Co4Ge6SnSi (Cm)

This crystal was modelled from Ni2Ge3Si (Aem2; itself made from NiGe2 by substitution) by replacing Ni by Co, then replacing 50% of the Si by Sn in an ordered pattern.

How was it computed?
We optimised the atoms and lattice with plane-wave r2SCAN in VASP, keeping the symmetry. For comparison we relaxed it with PBEsol (VASP) and the machine-learned potential PET-OMat-S.

Computing times, on virtual CPUs of a shared Intel Xeon server
Method | k-points | One run
r2SCAN (VASP) | 6×7×7 | not given
r2SCAN (GPAW) | 6×7×7 | 8.1 min on 8 CPUs
PBEsol (VASP) | 6×7×7 | not given
TASK (VASP) | 6×7×7 | not given
PET-OMat-S | n/a | under 1 s on 1 CPU
One run is the wall time to compute the 12-atom cell from scratch, at fixed geometry with those k-points, plus any analysis of its bands, orbitals and charges, which differs between methods.

The properties listed below are for a state with no moment on Co. The density of states is a broadened average over interpolated bands, and can be 20% or more from the value at the Fermi level itself.

Where are the atoms?
The crystal is monoclinic (Cm). Its primitive cell in extended XYZ format, in Å:
12
Lattice="5.6543 0 0.0715 0.0357 5.4363 2.8285 0.0357 -5.4363 2.8285" pbc="T T T"
Sn 0.566 2.718 2.313
Si 5.211 -2.718 2.415
Co 4.252 -1.434 4.245
Co 1.467 1.433 4.327
Co 4.216 1.434 1.416
Co 1.432 -1.433 1.498
Ge 3.438 2.718 3.429
Ge 2.456 -2.718 3.273
Ge 5.647 -5.398 2.882
Ge 2.838 0.019 2.88
Ge 2.802 -0.019 0.052
Ge 5.647 -0.038 2.882

What does the calculation predict?
Formation energy (eV/atom): r2SCAN gives −0.014, PBEsol gives −0.221, PET-OMat-S gives −0.130
Volume per atom (Å³): r2SCAN gives 14.49, PBEsol gives 14.38, PET-OMat-S gives 14.99
Bulk modulus (GPa): PET-OMat-S gives 122
Density of states within 0.4 eV of E_F (states/eV per atom): r2SCAN gives 0.42, PBEsol gives 0.47

It has no band gap in r2SCAN, and the states at the Fermi level are mainly Co d.

What is known of its stability?
At 0 K, PET-OMat-S finds no imaginary vibration at the zone centre. Its r2SCAN energy of mixing from Co2Ge3Si and Co2Ge3Sn in the Aem2 structure is +14 meV/atom.